Relaxed structures: Sc4Rh2NiGa

Films of Sc4Rh2NiGa with (10-10) faces were cut to different thicknesses. Each has the bulk's composition, and bare surfaces. Indices refer to the conventional cell of the ordered crystal (R-3m). On the cubic axes of the simpler crystal in which Ni and Ga aren't told apart, (10-10) is of the type {211}. The in-plane lattice was held at the bulk's, and all atoms relaxed.

The (10-10) surface of Sc4Rh2NiGa (R-3m), 3.9 Å film, relaxed in r2SCAN:
24
Lattice="4.5704 0 0 0 22.4594 0 0 0 15.6175" pbc="T T F"
Sc 2.285 4.788 6.301
Sc 2.285 15.644 6.4
Sc 2.285 21.692 6.428
Ga 2.285 18.856 6.502
Sc 2.285 10.062 6.608
Ni 2.285 7.563 6.905
Rh 2.285 2.148 7.029
Rh 2.285 13.01 7.178
Sc 0 6.662 7.597
Rh 0 20.546 7.569
Sc 0 17.737 7.651
Ga 0 3.743 7.809
Ni 0 14.973 7.809
Sc 0 0.824 8.021
Rh 0 9.4 8.048
Sc 0 12.208 7.966
Rh 2.285 16.936 8.439
Rh 2.285 5.339 8.589
Ni 2.285 22.383 8.713
Sc 2.285 19.884 9.01
Ga 2.285 11.09 9.116
Sc 2.285 8.254 9.189
Sc 2.285 14.302 9.218
Sc 2.285 2.698 9.316

The (10-10) surface of Sc4Rh2NiGa (R-3m), 3.9 Å film, relaxed in PBEsol:
24
Lattice="4.5344 0 0 0 22.2833 0 0 0 15.6175" pbc="T T F"
Sc 2.267 4.764 6.205
Sc 2.267 15.498 6.401
Ga 2.267 18.75 6.51
Sc 2.267 21.58 6.479
Sc 2.267 9.994 6.596
Ni 2.267 7.488 6.852
Rh 2.267 2.215 7.117
Rh 2.267 12.904 7.197
Sc 0 6.605 7.542
Sc 0 17.61 7.634
Rh 0 20.41 7.602
Ga 0 3.714 7.809
Ni 0 14.856 7.809
Rh 0 9.301 8.016
Sc 0 12.101 7.984
Sc 0 0.823 8.075
Rh 2.267 16.807 8.421
Rh 2.267 5.212 8.501
Ni 2.267 22.223 8.766
Sc 2.267 19.717 9.022
Sc 2.267 8.131 9.138
Ga 2.267 10.962 9.108
Sc 2.267 14.213 9.217
Sc 2.267 2.664 9.413

The (10-10) surface of Sc4Rh2NiGa (R-3m), 5.2 Å film, relaxed in r2SCAN:
32
Lattice="4.5704 0 0 0 22.4594 0 0 0 16.9263" pbc="T T F"
Sc 2.285 4.803 6.443
Sc 2.285 10.134 6.55
Ga 2.285 18.728 6.539
Sc 2.285 21.543 6.486
Rh 2.285 1.849 6.708
Sc 2.285 15.635 6.717
Ni 2.285 7.509 6.884
Rh 2.285 12.834 6.935
Sc 0 0.994 7.598
Sc 0 6.75 7.651
Ga 0 3.834 7.77
Sc 0 12.294 7.775
Sc 0 17.706 7.769
Rh 0 20.594 7.857
Rh 0 9.474 7.992
Ni 0 15.12 8.073
Rh 2.285 5.499 8.934
Ni 2.285 22.312 8.853
Rh 2.285 16.838 9.069
Sc 2.285 2.679 9.152
Ga 2.285 11.139 9.156
Sc 2.285 19.726 9.157
Sc 2.285 8.223 9.275
Sc 2.285 13.979 9.329
Rh 0 2.139 9.991
Ni 0 7.464 10.042
Rh 0 13.124 10.218
Sc 0 21.798 10.209
Sc 0 4.839 10.377
Sc 0 15.89 10.441
Ga 0 18.705 10.387
Sc 0 10.17 10.484

The (10-10) surface of Sc4Rh2NiGa (R-3m), 5.2 Å film, relaxed in PBEsol:
32
Lattice="4.5344 0 0 0 22.2833 0 0 0 16.9263" pbc="T T F"
Sc 2.267 4.769 6.444
Sc 2.267 21.4 6.504
Sc 2.267 10.061 6.565
Ga 2.267 18.595 6.552
Rh 2.267 1.902 6.746
Sc 2.267 15.504 6.712
Ni 2.267 7.477 6.914
Rh 2.267 12.755 6.933
Sc 0 0.983 7.623
Sc 0 6.683 7.645
Ga 0 3.782 7.754
Sc 0 12.178 7.764
Sc 0 17.561 7.775
Rh 0 20.44 7.87
Rh 0 9.387 7.997
Ni 0 14.992 8.075
Rh 2.267 5.469 8.929
Ni 2.267 22.147 8.851
Rh 2.267 16.699 9.057
Sc 2.267 2.677 9.162
Ga 2.267 11.074 9.173
Sc 2.267 19.578 9.151
Sc 2.267 8.172 9.281
Sc 2.267 13.872 9.303
Rh 0 2.1 9.993
Ni 0 7.378 10.012
Rh 0 12.953 10.181
Sc 0 21.635 10.215
Sc 0 4.795 10.361
Sc 0 15.739 10.423
Ga 0 18.543 10.374
Sc 0 10.087 10.482

The (10-10) surface of Sc4Rh2NiGa (R-3m), 6.5 Å film, relaxed in r2SCAN:
40
Lattice="4.5704 0 0 0 22.4594 0 0 0 18.235" pbc="T T F"
Sc 2.285 4.861 6.395
Sc 2.285 10.148 6.479
Ga 2.285 18.716 6.529
Sc 2.285 15.752 6.637
Sc 2.285 21.596 6.564
Rh 2.285 1.82 6.799
Ni 2.285 7.442 6.841
Rh 2.285 12.881 6.793
Ga 0 3.819 7.558
Sc 0 6.72 7.675
Sc 0 12.264 7.694
Sc 0 0.944 7.823
Rh 0 20.616 7.794
Rh 0 9.473 7.897
Sc 0 17.739 7.885
Ni 0 15.174 7.989
Ni 2.285 0 9.118
Sc 2.285 2.741 9.084
Rh 2.285 5.579 9.058
Sc 2.285 8.412 9.122
Ga 2.285 11.23 9.118
Sc 2.285 14.048 9.113
Rh 2.285 16.88 9.177
Sc 2.285 19.719 9.151
Ni 0 7.286 10.246
Sc 0 4.72 10.35
Rh 0 12.986 10.338
Rh 0 1.843 10.442
Sc 0 21.515 10.412
Sc 0 10.196 10.541
Sc 0 15.74 10.56
Ga 0 18.64 10.677
Rh 2.285 9.578 11.442
Ni 2.285 15.018 11.394
Rh 2.285 20.64 11.436
Sc 2.285 6.708 11.598
Sc 2.285 0.863 11.671
Ga 2.285 3.743 11.706
Sc 2.285 12.311 11.756
Sc 2.285 17.599 11.84

The (10-10) surface of Sc4Rh2NiGa (R-3m), 6.5 Å film, relaxed in PBEsol:
40
Lattice="4.5344 0 0 0 22.2833 0 0 0 18.235" pbc="T T F"
Sc 2.267 4.82 6.421
Sc 2.267 10.072 6.491
Ga 2.267 18.577 6.515
Sc 2.267 21.458 6.572
Sc 2.267 15.618 6.654
Rh 2.267 1.865 6.837
Rh 2.267 12.795 6.818
Ni 2.267 7.393 6.85
Ga 0 3.765 7.564
Sc 0 6.656 7.689
Sc 0 12.164 7.708
Rh 0 20.464 7.785
Sc 0 0.939 7.85
Rh 0 9.4 7.901
Sc 0 17.598 7.89
Ni 0 15.043 8.006
Ni 2.267 0 9.118
Sc 2.267 2.723 9.119
Rh 2.267 5.54 9.065
Sc 2.267 8.346 9.111
Ga 2.267 11.142 9.118
Sc 2.267 13.937 9.124
Sc 2.267 19.56 9.116
Rh 2.267 16.743 9.17
Ni 0 7.24 10.229
Sc 0 4.685 10.345
Rh 0 12.884 10.334
Rh 0 1.82 10.45
Sc 0 21.345 10.385
Sc 0 10.119 10.527
Sc 0 15.627 10.546
Ga 0 18.518 10.671
Rh 2.267 9.488 11.417
Ni 2.267 14.89 11.385
Rh 2.267 20.418 11.398
Sc 2.267 6.665 11.581
Sc 2.267 0.826 11.663
Ga 2.267 3.707 11.72
Sc 2.267 12.212 11.744
Sc 2.267 17.464 11.815
